Relaxed structures: Ga3PAs2

The outermost plane of As on both faces of a (010) film of Ga3PAs2 was replaced by Sb or Bi. The film has 12 atoms in its cell. They relaxed, at the in-plane lattice that an earlier step gave it.

A (010) film of Ga3PAs2, about 10 Å thick ({10-10} on the underlying hexagonal axes), relaxed in PBEsol (our DFT code):
12
Lattice="6.4825 0 0 0 3.9392 0 0 0 20.9351" pbc="T T F"
As 3.969 0 6.239
Ga 6.186 0 7.026
Ga 3.449 1.97 7.604
As 0.93 1.97 7.687
P 4.105 1.97 9.89
Ga 0.017 1.97 10.008
Ga 3.259 0 10.927
P 0.864 0 11.045
As 4.172 0 13.248
Ga 0.208 0 13.331
Ga 2.945 1.97 13.909
As 0.727 1.97 14.696

A (010) film of Ga3PAs2, about 10 Å thick ({10-10} on the underlying hexagonal axes), relaxed in r2SCAN (VASP):
12
Lattice="6.4825 0 0 0 3.9392 0 0 0 20.9351" pbc="T T F"
As 3.979 0 6.231
Ga 6.198 0 6.995
Ga 3.433 1.97 7.585
As 0.922 1.97 7.678
P 4.104 1.97 9.881
Ga 0.02 1.97 10.01
Ga 3.261 0 10.926
P 0.863 0 11.054
As 4.163 0 13.257
Ga 0.192 0 13.35
Ga 2.956 1.97 13.94
As 0.738 1.97 14.704

A (010) film of Ga3PAs2, about 10 Å thick ({10-10} on the underlying hexagonal axes), with Sb for the outermost As, relaxed in PBEsol (our DFT code):
12
Lattice="6.4825 0 0 0 3.9392 0 0 0 21.458" pbc="T T F"
Sb 3.916 0 6.224
Ga 6.253 0 7.224
Ga 3.439 1.97 7.858
As 0.939 1.97 7.992
P 4.102 1.97 10.132
Ga 0.007 1.97 10.293
Ga 3.248 0 11.165
P 0.861 0 11.326
As 4.18 0 13.466
Ga 0.198 0 13.6
Ga 3.012 1.97 14.234
Sb 0.675 1.97 15.234

A (010) film of Ga3PAs2, about 10 Å thick ({10-10} on the underlying hexagonal axes), with Sb for the outermost As, relaxed in r2SCAN (VASP):
12
Lattice="6.4825 0 0 0 3.9392 0 0 0 21.458" pbc="T T F"
Sb 3.931 0 6.2
Ga 6.272 0 7.188
Ga 3.423 1.97 7.833
As 0.929 1.97 7.989
P 4.098 1.97 10.117
Ga 0.004 1.97 10.3
Ga 3.245 0 11.159
P 0.857 0 11.341
As 4.171 0 13.469
Ga 0.182 0 13.625
Ga 3.031 1.97 14.27
Sb 0.689 1.97 15.258

A (010) film of Ga3PAs2, about 10 Å thick ({10-10} on the underlying hexagonal axes), with Bi for the outermost As, relaxed in PBEsol (our DFT code):
12
Lattice="6.4825 0 0 0 3.9392 0 0 0 21.458" pbc="T T F"
Bi 3.906 0 6.065
Ga 6.25 0 7.246
Ga 3.425 1.97 7.868
As 0.938 1.97 8.029
P 4.12 1.97 10.119
Ga 0.018 1.97 10.323
Ga 3.259 0 11.135
P 0.879 0 11.339
As 4.179 0 13.429
Ga 0.184 0 13.59
Ga 3.008 1.97 14.212
Bi 0.665 1.97 15.393

A (010) film of Ga3PAs2, about 10 Å thick ({10-10} on the underlying hexagonal axes), with Bi for the outermost As, relaxed in r2SCAN (VASP):
12
Lattice="6.4825 0 0 0 3.9392 0 0 0 21.458" pbc="T T F"
Bi 3.909 0 6.054
Ga 6.273 0 7.183
Ga 3.416 1.97 7.843
As 0.929 1.97 8.008
P 4.113 1.97 10.11
Ga 0.016 1.97 10.31
Ga 3.257 0 11.148
P 0.871 0 11.348
As 4.171 0 13.45
Ga 0.175 0 13.615
Ga 3.032 1.97 14.275
Bi 0.668 1.97 15.404
